Tetragonal Ag2AuTlTiS4 from first principles

This crystal was derived from Ag3TlTiS4 (P-43m) by replacing 33.3% of the Ag by Au in an ordered pattern.

Method
Structure relaxed by r2SCAN in our DFT code. Also run on that structure: G0W0@r2SCAN (VASP) and r2SCAN+SOC (VASP). Relaxed separately: PBEsol (our DFT code).

Computing times, on virtual CPUs of a shared AMD EPYC server
Method | k-points | One run
r2SCAN (our DFT code) | 4×4×4 | 44 s on 1 CPU
PBEsol (our DFT code) | 4×4×4 | 20 s on 1 CPU
r2SCAN+SOC (VASP) | 4×4×4 | not given
HSE06 (VASP) | 3×3×3 | not given
DSH (VASP) | 3×3×3 | not given
G0W0@r2SCAN (VASP) | 2×2×2 | not given
evGW@r2SCAN (VASP) | 2×2×2 | not given
One run is the wall time to compute the 9-atom cell from scratch, at fixed geometry with those k-points, plus any analysis of its bands, orbitals and charges, which differs between methods. One run of DSH (VASP) leaves out the run for its permittivity.

The G0W0@r2SCAN gap is rough, as its basis and k-mesh aren't fully converged. The formation energy's elemental references include the S8 molecule.

Structure
The crystal is tetragonal (P-42m). Its primitive cell in extended XYZ format, in Å:
9
Lattice="5.9816 0 0 0 6.2064 0 0 0 6.2064" pbc="T T T"
S 1.68 1.769 1.769
S 1.68 4.438 4.438
S 4.302 4.438 1.769
S 4.302 1.769 4.438
Ti 2.991 3.103 3.103
Au 0 3.103 3.103
Ag 2.991 0 3.103
Ag 2.991 3.103 0
Tl 0 0 0

Tl has 4 S at 3.01 Å.

Properties
Property | Method and value
Band gap (eV) | r2SCAN gives 1.42, G0W0@r2SCAN gives 2.29, PBEsol gives 1.20, r2SCAN+SOC gives 1.29
Formation energy (eV/atom) | r2SCAN gives −0.626, PBEsol gives −0.523
Volume per atom (Å³) | r2SCAN gives 25.60, PBEsol gives 24.36
Mean static permittivity | PBEsol gives 9.9
Bulk modulus (GPa) | PBEsol gives 47
Harmonic-mean electron mass (m_e) | r2SCAN gives 1.078, PBEsol gives 0.937

In r2SCAN the gap is indirect. evGW@r2SCAN tends to overestimate gaps. The self-consistent evGW@r2SCAN in the program VASP gives a band gap of 2.59 eV.

Stability
At 0 K, r2SCAN finds a vibration that is very soft or unstable, though PBEsol finds no imaginary vibration at the zone centre.